Crystal record: BaN6 (Fddd)

This crystal was modelled from SrN6 (Fddd) by replacing Sr by Ba.

Structure relaxed by HSE06 in our DFT code. Relaxed separately: r2SCAN (our DFT code) and the hybrid B3LYP+SOC (our DFT code).

Computing times, on virtual CPUs of a shared AMD EPYC server
Method | k-points | One run
HSE06 (our DFT code) | 5×5×5 | 44 s on 4 CPUs
r2SCAN (our DFT code) | 5×5×5 | 38 s on 1 CPU
r2SCAN+D3(BJ) (our DFT code) | 5×5×5 | 28 s on 1 CPU
B3LYP+SOC (our DFT code) | 3×3×3 | 3.2 min on 4 CPUs
One run is the wall time to compute the 14-atom cell from scratch, at fixed geometry with those k-points, plus any analysis of its bands, orbitals and charges, which differs between methods. Semilocal runs correct the energies, forces and stresses of B3LYP+SOC (our DFT code) for a coarse k-mesh, and a single run's time leaves them out.

B3LYP is a global hybrid with parameters that were fitted to molecules.

The crystal is orthorhombic (Fddd). Its primitive cell in fractional coordinates:
a, b, c = 8.812, 7.141, 6.847 Å; α, β, γ = 78.07°, 52.45°, 49.48°
N 0.1241 0.1241 0.3759
N 0.1259 0.1259 0.8741
N 0.3759 0.3759 0.1241
N 0.8741 0.8741 0.1259
N 0.9228 0.3278 0.9548
N 0.3272 0.9222 0.2952
N 0.3278 0.9228 0.7946
N 0.9222 0.3272 0.4554
N 0.7946 0.9548 0.3278
N 0.4554 0.2952 0.9222
N 0.9548 0.7946 0.9228
N 0.2952 0.4554 0.3272
Ba 0.75 0.75 0.75
Ba 0.5 0.5 0.5

At 0 K, PBEsol in our DFT code finds no imaginary vibration at the zone centre, though local-orbital LDA in the program SIESTA finds a vibration that is very soft or unstable.

Property | HSE06 | r2SCAN | B3LYP+SOC
Band gap (eV) | 4.96 | 4.10 | 5.27
Formation energy (eV/atom) | −0.108 | −0.232 | n/a
Volume per atom (Å³) | 17.61 | 17.23 | 18.21
Bulk modulus (GPa) | n/a | n/a | 30
Harmonic-mean electron mass (m_e) | n/a | 0.840 | n/a

In HSE06 the gap is indirect. Local-orbital LDA in the program SIESTA disagrees on the formation energy, giving −0.631 eV/atom.

A sample of this composition has been made, with a cell that fits P21/m (Reckeweg et al., 2003).